TiWSe5 (I4mm)

This crystal was derived from HfWO5 (I4mm; itself made from Ta2O5 by substitution) by replacing O by Se, then replacing Hf by Ti.

PBE: plane-wave DFT (GPAW), gave the structure
PET-OMat-S: machine-learned potential, relaxed for itself

Computing times, on virtual CPUs of a shared server
Method | k-points | One run
PBE (GPAW) | 7×7×7 | 2 min on 4 CPUs
PET-OMat-S | n/a | under 1 s on 1 CPU
One run is the wall time to compute the 7-atom cell from scratch, at fixed geometry with those k-points, plus any analysis of its bands, orbitals and charges, which differs between methods.

A machine-learned potential finds that this structure, once disturbed, distorts and gains at least 171 meV per atom. The density of states is a broadened average over interpolated bands, and can be 20% or more from the value at the Fermi level itself.

The crystal is tetragonal, I4mm (No. 107), with a = 6.696 Å, c = 11.851 Å. Its sites are Se 2a (0, 0, 0.0027), 8c (0.249, 0.249, 0.2489); Ti 2a (0, 0, 0.8019); W 2a (0, 0, 0.1998).

Property | Method and value
Formation energy (eV/atom) | PBE gives −0.200, PET-OMat-S gives −0.170
Volume per atom (Å³) | PBE gives 37.95, PET-OMat-S gives 38.11
Density of states at E_F (states/eV per atom) | PBE gives 0.64

It has no band gap in PBE, and the states at the Fermi level are mainly Se p, W d and Ti d.

At 0 K, PET-OMat-S finds it unstable, with imaginary vibration at the zone centre (down to 67i cm⁻¹).